Relaxed structures: Mg10Zn3Ga3

In Mg10Zn3Ga3, one Mg atom in 20 (next to 3 Ga, 2 Mg and 3 Zn) was replaced by Cu or Sn. All runs used one cell of 32 atoms, in which the atoms and the lattice relaxed.

Mg10Zn3Ga3 (P-62m), relaxed in r2SCAN (VASP):
{"group": "P-62m", "cell": {"a": 7.97, "c": 5.677}, "sites": [["Ga", "3g", 0, 0.3927, 0.5], ["Mg", "3f", 0, 0.2452, 0], ["Mg", "3g", 0, 0.7471, 0.5], ["Mg", "4h", "1/3", "2/3", 0.2502], ["Zn", "3f", 0, 0.6004, 0]]}

Mg10Zn3Ga3 (P-62m), relaxed in PBEsol (VASP):
{"group": "P-62m", "cell": {"a": 7.974, "c": 5.66}, "sites": [["Ga", "3g", 0, 0.6049, 0.5], ["Mg", "3f", 0, 0.7559, 0], ["Mg", "3g", 0, 0.2497, 0.5], ["Mg", "4h", "1/3", "2/3", 0.2496], ["Zn", "3f", 0, 0.4003, 0]]}

Cu substituting for Mg (next to 3 Ga, 2 Mg and 3 Zn) in Mg10Zn3Ga3 (P-62m), 1 in 20, relaxed in r2SCAN (VASP):
{"group": "P3", "cell": {"a": 7.963, "c": 11.056}, "sites": [["Cu", "1b", "1/3", "2/3", 0.1257], ["Ga", "3d", 0.0004, 0.3919, 0.7505], ["Ga", "3d", 0.0106, 0.4071, 0.2363], ["Mg", "1b", "1/3", "2/3", 0.367], ["Mg", "1b", "1/3", "2/3", 0.625], ["Mg", "1b", "1/3", "2/3", 0.8834], ["Mg", "1c", "2/3", "1/3", 0.1243], ["Mg", "1c", "2/3", "1/3", 0.3722], ["Mg", "1c", "2/3", "1/3", 0.6249], ["Mg", "1c", "2/3", "1/3", 0.8769], ["Mg", "3d", 0.0008, 0.7467, 0.7532], ["Mg", "3d", 0.0016, 0.2457, 0.4977], ["Mg", "3d", 0.2419, 0.0064, 0.9984], ["Mg", "3d", 0.2443, 0.2397, 0.252], ["Zn", "3d", 0.0001, 0.6012, 0.4967], ["Zn", "3d", 0.0135, 0.6021, 0.0154]]}

Cu substituting for Mg (next to 3 Ga, 2 Mg and 3 Zn) in Mg10Zn3Ga3 (P-62m), 1 in 20, relaxed in PBEsol (VASP):
{"group": "P3", "cell": {"a": 7.962, "c": 11.043}, "sites": [["Cu", "1b", "1/3", "2/3", 0.1259], ["Ga", "3d", 0.0006, 0.3945, 0.7509], ["Ga", "3d", 0.0118, 0.409, 0.2355], ["Mg", "1b", "1/3", "2/3", 0.3674], ["Mg", "1b", "1/3", "2/3", 0.6248], ["Mg", "1b", "1/3", "2/3", 0.8843], ["Mg", "1c", "2/3", "1/3", 0.1241], ["Mg", "1c", "2/3", "1/3", 0.3721], ["Mg", "1c", "2/3", "1/3", 0.6245], ["Mg", "1c", "2/3", "1/3", 0.8773], ["Mg", "3d", 0.0007, 0.7497, 0.7527], ["Mg", "3d", 0.0015, 0.2451, 0.4978], ["Mg", "3d", 0.2412, 0.0061, 0.9982], ["Mg", "3d", 0.2431, 0.238, 0.252], ["Zn", "3d", 0.0001, 0.6007, 0.4967], ["Zn", "3d", 0.0136, 0.6019, 0.0161]]}

Sn substituting for Mg (next to 3 Ga, 2 Mg and 3 Zn) in Mg10Zn3Ga3 (P-62m), 1 in 20, relaxed in r2SCAN (VASP):
{"group": "P3", "cell": {"a": 7.99, "c": 11.392}, "sites": [["Ga", "3d", 0, 0.391, 0.753], ["Ga", "3d", 0.3979, 0.0049, 0.254], ["Mg", "1b", "1/3", "2/3", 0.376], ["Mg", "1b", "1/3", "2/3", 0.6248], ["Mg", "1b", "1/3", "2/3", 0.8723], ["Mg", "1c", "2/3", "1/3", 0.1254], ["Mg", "1c", "2/3", "1/3", 0.3766], ["Mg", "1c", "2/3", "1/3", 0.6258], ["Mg", "1c", "2/3", "1/3", 0.8743], ["Mg", "3d", 0.0005, 0.7456, 0.7483], ["Mg", "3d", 0.0011, 0.2465, 0.5024], ["Mg", "3d", 0.2417, 0.0019, 0.9997], ["Mg", "3d", 0.2452, 0.245, 0.2503], ["Sn", "1b", "1/3", "2/3", 0.1231], ["Zn", "3d", 0.0001, 0.6012, 0.4965], ["Zn", "3d", 0.4024, 0.3969, 0.9965]]}

Sn substituting for Mg (next to 3 Ga, 2 Mg and 3 Zn) in Mg10Zn3Ga3 (P-62m), 1 in 20, relaxed in PBEsol (VASP):
{"group": "P3", "cell": {"a": 7.988, "c": 11.382}, "sites": [["Ga", "3d", 0.0001, 0.3937, 0.7525], ["Ga", "3d", 0.3993, 0.0049, 0.2543], ["Mg", "1b", "1/3", "2/3", 0.3764], ["Mg", "1b", "1/3", "2/3", 0.6245], ["Mg", "1b", "1/3", "2/3", 0.8724], ["Mg", "1c", "2/3", "1/3", 0.1251], ["Mg", "1c", "2/3", "1/3", 0.3771], ["Mg", "1c", "2/3", "1/3", 0.6256], ["Mg", "1c", "2/3", "1/3", 0.8746], ["Mg", "3d", 0.0003, 0.7567, 0.2501], ["Mg", "3d", 0.0004, 0.7493, 0.7481], ["Mg", "3d", 0.0009, 0.2451, 0.5025], ["Mg", "3d", 0.2414, 0.0015, 0.9993], ["Sn", "1b", "1/3", "2/3", 0.123], ["Zn", "3d", 0.0002, 0.6002, 0.4972], ["Zn", "3d", 0.4022, 0.3973, 0.9964]]}
